Relaxed structures: Sc2AlN3

The Al and Sc atoms of Sc2AlN3 were arranged in different patterns on the sites that they share. All patterns used one cell of 12 atoms with 6 of these sites, and the atoms and the lattice relaxed.

Sc2AlN3 (C2/m), C2/m order with 44% unlike pairs, relaxed in PBEsol (Quantum ESPRESSO):
{"group": "C2/m", "cell": {"a": 10.141, "b": 3.073, "c": 8.723, "beta": 115.21}, "sites": [["Al", "4i", 0.1687, 0, 0.3384], ["N", "4i", 0.0098, 0.5, 0.2569], ["N", "4i", 0.1685, 0, 0.0889], ["N", "4i", 0.1754, 0, 0.5807], ["Sc", "2b", 0, 0.5, 0], ["Sc", "2d", 0, 0.5, 0.5], ["Sc", "4i", 0.1649, 0, 0.8292]]}

Sc2AlN3 (C2/m), C2/m order with 39% unlike pairs, relaxed in PBEsol (Quantum ESPRESSO):
{"group": "C2/m", "cell": {"a": 10.198, "b": 3.08, "c": 8.68, "beta": 115.26}, "sites": [["Al", "4i", 0.1682, 0.5, 0.5824], ["N", "2a", 0, 0, 0], ["N", "2c", 0, 0, 0.5], ["N", "4i", 0.1646, 0.5, 0.8238], ["N", "4i", 0.1786, 0.5, 0.3483], ["Sc", "4i", 0.0049, 0, 0.2601], ["Sc", "4i", 0.1683, 0.5, 0.0868]]}
